Relaxed structures: Sc2TeS

Films of Sc2TeS with (11-20) faces were cut to different thicknesses. Each has the bulk's composition, and bare surfaces. Indices refer to the conventional cell of the ordered crystal (R3m). The in-plane lattice was held at the bulk's, and all atoms relaxed.

The (11-20) surface of Sc2TeS (R3m), 3.8 Å film, relaxed in r2SCAN (VASP):
8
Lattice="7.0831 -0.0139 0 -2.0417 6.2831 0 0 0 14.8762" pbc="T T F"
Te 4.909 0.696 5.84
S -0.506 5.606 6.593
Sc 5.705 3.275 6.968
Sc 2.663 1.52 7.414
Sc 1.642 4.662 7.462
Sc 6.725 0.133 7.909
S 0.515 2.464 8.283
Te 3.888 3.838 9.036

The (11-20) surface of Sc2TeS (R3m), 3.8 Å film, relaxed in PBEsol (VASP):
8
Lattice="7.0105 0.0001 0 -2.0086 6.1812 0 0 0 14.8762" pbc="T T F"
Te 4.854 0.678 5.821
S -0.486 5.535 6.631
Sc 5.625 3.244 6.963
Sc 2.668 1.492 7.446
Sc 1.664 4.582 7.43
Sc 6.629 0.153 7.913
S 0.519 2.444 8.245
Te 3.85 3.769 9.055

The (11-20) surface of Sc2TeS (R3m), 5.6 Å film, relaxed in r2SCAN (VASP):
12
Lattice="7.0831 -0.0139 0 -2.0417 6.2831 0 0 0 16.7524" pbc="T T F"
Te 5.003 0.555 6.07
S -0.53 5.574 6.479
Sc 5.999 3.151 6.718
Sc 2.399 1.582 6.84
Sc 6.931 0.079 8.376
S 0.634 2.544 8.376
Te 3.785 3.675 8.376
Sc 1.222 5.265 8.376
Sc 2.399 1.582 9.912
Sc 5.999 3.151 10.034
S -0.53 5.574 10.273
Te 5.003 0.555 10.682

The (11-20) surface of Sc2TeS (R3m), 5.6 Å film, relaxed in PBEsol (VASP):
12
Lattice="7.0105 0.0001 0 -2.0086 6.1812 0 0 0 16.7524" pbc="T T F"
Te 4.934 0.516 6.142
S -0.504 5.497 6.486
Sc 5.949 3.112 6.731
Sc 2.36 1.594 6.828
Sc 6.884 0.108 8.376
S 0.644 2.531 8.376
Te 3.762 3.615 8.376
Sc 1.22 5.151 8.376
Sc 2.36 1.594 9.924
Sc 5.949 3.112 10.022
S -0.504 5.497 10.267
Te 4.934 0.516 10.611

The (11-20) surface of Sc2TeS (R3m), 7.5 Å film, relaxed in r2SCAN (VASP):
16
Lattice="7.0831 -0.0139 0 -2.0417 6.2831 0 0 0 18.6287" pbc="T T F"
Te 5.02 0.576 6.035
S -0.485 5.575 6.459
Sc 5.971 3.164 6.721
Sc 2.436 1.591 6.87
Sc 7.025 0.028 8.333
S 0.566 2.51 8.375
Te 3.794 3.661 8.394
Sc 1.215 5.088 8.375
Te 4.815 0.519 10.234
Sc 2.235 1.946 10.253
Sc 6.005 3.17 10.295
S -0.455 5.651 10.254
Sc 1.415 4.733 11.759
Sc 6.992 0.023 11.907
S 0.536 2.433 12.17
Te 4 3.718 12.594

The (11-20) surface of Sc2TeS (R3m), 7.5 Å film, relaxed in PBEsol (VASP):
16
Lattice="7.0105 0.0001 0 -2.0086 6.1812 0 0 0 18.6287" pbc="T T F"
Te 4.935 0.52 6.155
S -0.472 5.494 6.47
Sc 5.923 3.112 6.777
Sc 2.381 1.606 6.876
Sc 6.965 0.052 8.348
Sc 1.231 5.02 8.348
S 0.594 2.493 8.416
Te 3.767 3.601 8.427
Te 4.771 0.51 10.202
S -0.411 5.583 10.212
Sc 2.235 1.929 10.281
Sc 5.961 3.142 10.281
Sc 1.377 4.697 11.753
Sc 6.927 0.022 11.852
S 0.532 2.403 12.158
Te 3.931 3.61 12.474
